Computed properties of HfV (P-6m2)

The starting structure is that of HfZr (P-6m2), with Zr replaced by V.

Method
We optimised the atoms and lattice with plane-wave PBEsol in VASP, keeping the symmetry. We then ran LAK (VASP) and LDA (GPAW) on the result. For comparison we relaxed it with the machine-learned potential MACE-MPA-0.

Computing times, on virtual CPUs of a shared server
Method | k-points | One run
PBEsol (VASP) | 15×15×9 | not given
LDA (GPAW) | 15×15×9 | 86 s on 2 CPUs
LAK (VASP) | 15×15×9 | not given
MACE-MPA-0 | n/a | under 1 s on 1 CPU
One run is the wall time to compute the 2-atom cell from scratch, at fixed geometry with those k-points, plus any analysis of its bands, orbitals and charges, which differs between methods.

A machine-learned potential finds that this structure, once disturbed, distorts and gains at least 230 meV per atom. The density of states is a broadened average over interpolated bands, and can be 20% or more from the value at the Fermi level itself. The Fermi velocity is from interpolated bands, which at times puts it 10 to 20% too low. Bulk HfV was computed with parallel spins. At its relaxed geometry under PBEsol, the lower of two antiparallel starts ends about 35 meV per magnetic atom higher, and no other order was tried.

Structure
{"space_group": "P-6m2 (No. 187)", "abc_angstrom": [3.022, 3.022, 4.479], "angles": [90, 90, 120], "sites": [["V", "1e", 0.6667, 0.3333, 0], ["Hf", "1b", 0, 0, 0.5]]}

Stability
At 0 K, MACE-MPA-0 finds it unstable, with imaginary vibration at the zone centre (down to 31i cm⁻¹). In PBEsol it is unstable against its elements.

Properties
Property | Method and value
Formation energy (eV/atom) | PBEsol gives 0.391, MACE-MPA-0 gives 0.344
Spin moment per atom (μB) | PBEsol gives 0.54, LAK gives 0.68, LDA gives 0.47
Volume per atom (Å³) | PBEsol gives 17.72, MACE-MPA-0 gives 18.05
Density of states at E_F (states/eV per atom) | PBEsol gives 1.40, LAK gives 0.79, LDA gives 1.57
Mean Fermi velocity (10⁵ m/s) | PBEsol gives 2.4, LAK gives 2.9, LDA gives 2.2

It has no band gap in PBEsol, and the states at the Fermi level are mainly V d and Hf d.